Computed properties of Ga8N2As3PSb2 (C2)

Ga8N2As3PSb2 was modelled from Ga4NAs2Sb (I-42m; itself made from GaAs by substitution) by replacing 25% of the As by P in an ordered pattern.

The geometry is from HSE06 (VASP, 520 eV cutoff) under symmetry constraints. Values from r2SCAN (VASP) and the machine-learned potential PET-MAD-S 1.6 follow a separate relaxation.

Computing times, on virtual CPUs of a shared Intel Xeon server
Method | k-points | One run
HSE06 (VASP) | 3×3×2 | not given
r2SCAN (VASP) | 4×4×3 | not given
GLLB-SC (GPAW) | 4×4×3 | 3.6 min on 2 CPUs
mTASK (VASP) | 4×4×3 | not given
HSEsol (VASP) | 2×2×2 | not given
PET-MAD-S 1.6 | n/a | under 1 s on 1 CPU
One run is the wall time to compute the 16-atom cell from scratch, at fixed geometry with those k-points, plus any analysis of its bands, orbitals and charges, which differs between methods. Semilocal runs correct the energies, forces and stresses of HSE06 (VASP) for a coarse k-mesh, and a single run's time leaves them out.

Spin-orbit coupling is left out of the properties listed below, though the crystal holds Sb. The formation energy's elemental references include orthorhombic P. The HSE06 k-mesh is coarse, which can put its gap about 0.05 eV off.

data_Ga8N2As3PSb2
_symmetry_space_group_name_H-M 'C2'
_symmetry_Int_Tables_number 5
_cell_length_a 7.772
_cell_length_b 10.654
_cell_length_c 7.777
_cell_angle_alpha 90
_cell_angle_beta 90
_cell_angle_gamma 90
loop_
_atom_site_label
_atom_site_fract_x
_atom_site_fract_y
_atom_site_fract_z
N1 0.2498 0.75 0.2462
Ga1 0.2555 0.6313 0.0464
Ga2 0.2507 0.1353 0.5507
Ga3 0.0481 0.8678 0.2434
Ga4 0.0489 0.3657 0.7505
P1 0 0.9999 0
As1 0 0.5 0.5
As2 0 0.9999 0.5
As3 0 0.5001 0
Sb1 0.2499 0.2499 0.2504

At 0 K, PET-MAD-S 1.6 finds no imaginary vibration in a supercell of 64 atoms.

Property | HSE06 | r2SCAN | PET-MAD-S 1.6
Band gap (eV) | 1.15 | 0.72 | n/a
Formation energy (eV/atom) | −0.298 | −0.310 | −0.287
Volume per atom (Å³) | 20.12 | 20.15 | 20.14
Bulk modulus (GPa) | n/a | n/a | 78

In HSE06 the gap is direct in this ordered cell. Local-orbital PBEsol in the program SIESTA disagrees on the band gap, giving 0.36 eV. PBEsol in the program VASP disagrees on the band gap, giving 0.37 eV.